PbCuAsS4 (I-4)

PbCuAsS4 was modelled from SrCuAsS4 (I-4) by replacing Sr by Pb.

How was it computed?
We optimised the atoms and lattice with plane-wave HSE06 in VASP, keeping the symmetry. For comparison we relaxed it with r2SCAN (VASP) and the machine-learned potential PET-OMat-S.

Computing times, on virtual CPUs of a shared Intel Xeon server
Method | k-points | One run
HSE06 (VASP) | 2×2×2 | 5.9 min on 1 CPU
r2SCAN (VASP) | 5×5×5 | 4.9 min on 2 CPUs
HLE17 (VASP) | 5×5×5 | 9.1 min on 1 CPU
DD-r2SCANH (VASP) | 3×3×3 | 2.8 min on 6 CPUs
G0W0@PBEsol (VASP) | 3×3×3 | 43 min on 16 CPUs
evGW0@r2SCAN (VASP) | 3×3×3 | 23 min on 16 CPUs
PET-OMat-S | n/a | under 1 s on 1 CPU
One run is the wall time to compute the 7-atom cell from scratch, at fixed geometry with those k-points, plus any analysis of its bands, orbitals and charges, which differs between methods. One run of DD-r2SCANH (VASP) leaves out the run for its permittivity. Semilocal runs correct the energies, forces and stresses of HSE06 (VASP) for a coarse k-mesh, and a single run's time leaves them out.

A machine-learned potential finds that this structure, once disturbed, distorts and gains at least 11 meV per atom. Spin-orbit coupling is left out of the properties listed below, though the crystal holds Pb. The formation energy's elemental references include the S8 molecule. The HSE06 k-mesh is coarse, which can put its gap about 0.1 eV off.

What does the calculation predict?
Band gap (eV): HSE06 gives 2.24, r2SCAN gives 1.44
Formation energy (eV/atom): HSE06 gives −0.232, r2SCAN gives −0.275, PET-OMat-S gives −0.192
Volume per atom (Å³): HSE06 gives 26.10, r2SCAN gives 25.22, PET-OMat-S gives 26.24
Harmonic-mean electron mass (m_e): r2SCAN gives 2.114

In HSE06 the gap is indirect. The self-consistent evGW0@r2SCAN in the program VASP gives a band gap of 2.33 eV. Local-orbital LDA in the program SIESTA disagrees on the harmonic-mean electron mass, giving 0.328 m_e. OptB86b-vdW in the program VASP disagrees on the harmonic-mean electron mass, giving 0.575 m_e.

What is known of its stability?
At 0 K, HSE06 finds it unstable against strain, though PBEsol in the program VASP finds no imaginary vibration at the zone centre.

Where are the atoms?
The crystal is tetragonal (I-4). Its primitive cell in fractional coordinates:
a, b, c = 6.317, 6.317, 6.317 Å; α, β, γ = 118.24°, 118.24°, 93.07°
S 0.8893 0.4642 0.0858
S 0.1965 0.1107 0.5749
S 0.3784 0.8035 0.9142
S 0.5358 0.6216 0.4251
Cu 0.5 0.5 0
As 0.25 0.75 0.5
Pb 0 0 0